Trigonal TaV2Co6Ni3 from first principles

This crystal was derived from VCo2Ni (R-3m) by replacing 33.3% of the V by Ta in an ordered pattern.

We optimised the atoms and lattice with plane-wave r2SCAN in VASP, keeping the symmetry. For comparison we relaxed it with PBEsol (VASP) and the machine-learned potential SevenNet-0.

Computing times, on virtual CPUs of a shared Intel Xeon server
Method | k-points | One run
r2SCAN (VASP) | 8×8×8 | not given
r2SCAN (GPAW) | 8×8×8 | 41 min on 8 CPUs
PBEsol (VASP) | 8×8×8 | not given
LAK (VASP) | 8×8×8 | not given
SevenNet-0 | n/a | under 1 s on 1 CPU
One run is the wall time to compute the 12-atom cell from scratch, at fixed geometry with those k-points, plus any analysis of its bands, orbitals and charges, which differs between methods.

r2SCAN tends to overstate a metal's moments. The density of states is a broadened average over interpolated bands, and can be 20% or more from the value at the Fermi level itself. Bulk TaV2Co6Ni3 was computed with parallel spins. At its relaxed geometry under PBEsol, one antiparallel start ends within 15 meV per magnetic atom, so the true order is left open. That test may not hold for r2SCAN, which finds much larger moments.

{"space_group": "R-3m (No. 166, hexagonal axes)", "abc_angstrom": [5.036, 5.036, 18.465], "angles": [90, 90, 120], "sites": [["Ta", "3a", 0, 0, 0], ["V", "6c", 0, 0, 0.2163], ["Co", "18h", 0.1727, 0.3453, 0.1125], ["Ni", "9e", 0, 0.5, 0]]}

At 0 K, SevenNet-0 finds no imaginary vibration in a supercell of 48 atoms. Its r2SCAN energy of mixing from VCo2Ni and TaCo2Ni in the R-3m structure is +14 meV/atom.

Property | Method and value
Formation energy (eV/atom) | PBEsol gives −0.256, SevenNet-0 gives −0.210
Spin moment per atom (μB) | PBEsol gives 0.18
Volume per atom (Å³) | PBEsol gives 10.95, SevenNet-0 gives 11.42
Bulk modulus (GPa) | SevenNet-0 gives 222
Density of states within 0.4 eV of E_F (states/eV per atom) | PBEsol gives 0.83

LDA in the program GPAW has no result, as it didn't converge within the allowed steps.